Relaxed structures: PtAu

In PtAu, one Au atom in 18 was replaced by Li, Cu or Hg. All runs used one cell of 36 atoms, in which the atoms and the lattice relaxed.

Li substituting for Au in PtAu (P-6m2), 1 in 18, relaxed in PBEsol:
{"group": "P-6m2", "cell": {"a": 8.316, "c": 9.537}, "sites": [["Au", "1b", 0, 0, 0.5], ["Au", "1c", "1/3", "2/3", 0], ["Au", "1d", "1/3", "2/3", 0.5], ["Au", "1e", "2/3", "1/3", 0], ["Au", "1f", "2/3", "1/3", 0.5], ["Au", "6l", 0.328, 0.0001, 0], ["Au", "6m", 0.0001, 0.3335, 0.5], ["Li", "1a", 0, 0, 0], ["Pt", "6n", 0.2208, 0.1104, 0.2472], ["Pt", "6n", 0.2217, 0.4433, 0.2488], ["Pt", "6n", 0.5555, 0.111, 0.2489]]}

Cu substituting for Au in PtAu (P-6m2), 1 in 18, relaxed in PBEsol:
{"group": "P-6m2", "cell": {"a": 8.316, "c": 9.536}, "sites": [["Au", "1b", 0, 0, 0.5], ["Au", "1c", "1/3", "2/3", 0], ["Au", "1d", "1/3", "2/3", 0.5], ["Au", "1e", "2/3", "1/3", 0], ["Au", "1f", "2/3", "1/3", 0.5], ["Au", "6l", 0.0002, 0.3287, 0], ["Au", "6m", 0.3332, 0.0003, 0.5], ["Cu", "1a", 0, 0, 0], ["Pt", "6n", 0.22, 0.11, 0.2463], ["Pt", "6n", 0.2221, 0.4441, 0.2495], ["Pt", "6n", 0.5555, 0.111, 0.2491]]}

Hg substituting for Au in PtAu (P-6m2), 1 in 18, relaxed in PBEsol:
{"group": "P-6m2", "cell": {"a": 8.349, "c": 9.573}, "sites": [["Au", "1b", 0, 0, 0.5], ["Au", "1c", "1/3", "2/3", 0], ["Au", "1d", "1/3", "2/3", 0.5], ["Au", "1e", "2/3", "1/3", 0], ["Au", "1f", "2/3", "1/3", 0.5], ["Au", "6l", 0.3345, 0.0001, 0], ["Au", "6m", 0.0003, 0.3336, 0.5], ["Hg", "1a", 0, 0, 0], ["Pt", "6n", 0.2221, 0.4442, 0.2498], ["Pt", "6n", 0.2234, 0.1117, 0.2505], ["Pt", "6n", 0.5557, 0.1113, 0.2503]]}
